Relaxed structures: Ga4Al2N5P

In Ga4Al2N5P, every P atom was replaced by As or Sb. Each began in the structure of Ga4Al2N5P, and the atoms and the lattice relaxed within its symmetry.

Ga4Al2N5As (Cm), relaxed in PBEsol (VASP):
{"group": "Cm", "cell": {"a": 12.27, "b": 3.269, "c": 7.855, "beta": 105.06}, "sites": [["Al", "2a", 0.0216, 0, 0.5922], ["Al", "2a", 0.4444, 0, 0.8882], ["As", "2a", 0.1538, 0.5, 0.6851], ["Ga", "2a", 0.1114, 0, 0.2275], ["Ga", "2a", 0.2327, 0.5, 0.9853], ["Ga", "2a", 0.2882, 0.5, 0.531], ["Ga", "2a", 0.3956, 0, 0.2697], ["N", "2a", 0.093, 0.5, 0.0768], ["N", "2a", 0.2711, 0, 0.3854], ["N", "2a", 0.3293, 0, 0.0215], ["N", "2a", 0.4254, 0.5, 0.7433], ["N", "2a", 0.4835, 0.5, 0.3441]]}

Ga4Al2N5Sb (Cm), unstable to distortion according to a learned potential, relaxed in PBEsol (VASP):
{"group": "Cm", "cell": {"a": 12.095, "b": 3.184, "c": 8.566, "beta": 100.18}, "sites": [["Al", "2a", 0.4591, 0, 0.911], ["Al", "2a", 0.4917, 0.5, 0.5925], ["Ga", "2a", 0.1026, 0, 0.2138], ["Ga", "2a", 0.2407, 0.5, 0.9985], ["Ga", "2a", 0.2722, 0.5, 0.4706], ["Ga", "2a", 0.3943, 0, 0.2627], ["N", "2a", 0.0952, 0.5, 0.0804], ["N", "2a", 0.2519, 0, 0.3443], ["N", "2a", 0.3368, 0, 0.0366], ["N", "2a", 0.4575, 0.5, 0.7964], ["N", "2a", 0.4799, 0.5, 0.3485], ["Sb", "2a", 0.1679, 0.5, 0.6947]]}
